Computed properties of BaSrAuGe (R3m)

This crystal was modelled from BaSrCuGe (R3m) by replacing Cu by Au.

How was it computed?
Structure relaxed by r2SCAN in a DFT program. Relaxed separately: the hybrid HSE06.

Computing times, on virtual CPUs of a shared AMD EPYC server
Method | k-points | One run
r2SCAN | 10×10×10 | 2.1 min on 1 CPU
r2SCAN+SOC | 10×10×10 | 2.2 min on 2 CPUs
HSE06 | 8×8×8 | 46 s on 8 CPUs
HISS | 8×8×8 | 67 s on 8 CPUs
One run is the wall time to compute the 4-atom cell from scratch, at fixed geometry with those k-points, plus any analysis of its bands, orbitals and charges, which differs between methods.

The plasma energy is the unscreened one, from the bands' slopes on the Fermi surface, which was sampled on a fine grid of its own, and not on the k-mesh. It is not the plasmon's energy, which is shifted by transitions between bands. Among metals that have been measured, Drude fits to optical data mostly come within 10% of such values for simple and noble metals. They are up to about 40% lower for transition metals and their compounds, and lower still for strongly correlated ones. The mean over directions is a root mean square, and can be far from the value in any one direction: here the values in the basal plane and along c differ by a factor of up to 2.9. Spin-orbit coupling can matter with Au: in tests on metals with 5d elements, it lowered the plasma energy by 5% typically and 17% at most. The resistivity is only the part that phonons cause in a perfect, ordered crystal, by the Boltzmann equation with harmonic phonons and no thermal expansion. In tests, half of 74 compounds measured 1.1 to 2 times r2SCAN's value, or 1.2 to 2.1 times PBEsol's, in part from their defects. A quarter measured more, carbides often several times as much, and a few about a third less than was computed. Spin-orbit coupling is left out, and can matter with Au: in tests with Ta, W, Re, Ir and Pt, leaving it out put the resistivity 4 to 36% low. With a mean free path under about 3 nm a real metal's resistivity begins to saturate. That is left out, and may be why PBEsol puts titanium's and vanadium's about 25% high. Vanadium's is 60% high in r2SCAN, which makes its coupling too strong. The mean over directions is the inverse of the mean conductivity, and is near a polycrystal's value. HSE06 tends to make a metal's bands too wide and its moments too large, so a GGA is often nearer to measurement.

Where are the atoms?
data_BaSrAuGe
_symmetry_space_group_name_H-M 'R3m'
_symmetry_Int_Tables_number 160
_cell_length_a 4.57
_cell_length_b 4.57
_cell_length_c 25.493
_cell_angle_alpha 90
_cell_angle_beta 90
_cell_angle_gamma 120
loop_
_atom_site_label
_atom_site_fract_x
_atom_site_fract_y
_atom_site_fract_z
Au1 0 0 0.7562
Ge1 0 0 0.419
Sr1 0 0 0.1643
Ba1 0 0 0.0027

What does the calculation predict?
Formation energy (eV/atom): r2SCAN gives −0.640, HSE06 gives −0.592
Volume per atom (Å³): r2SCAN gives 38.42, HSE06 gives 38.40
Resistivity from phonons at 300 K (mean over directions), in μΩ cm: r2SCAN gives 83.0
Drude plasma energy (mean over directions), in eV: r2SCAN gives 2.39

It has no band gap in r2SCAN. It has none in HSE06 or HISS either. PBEsol in a DFT program disagrees on the resistivity from phonons at 300 K (mean over directions), giving 129.8 μΩ cm.

What is known of its stability?
At 0 K, r2SCAN finds no imaginary vibration in a supercell of 256 atoms.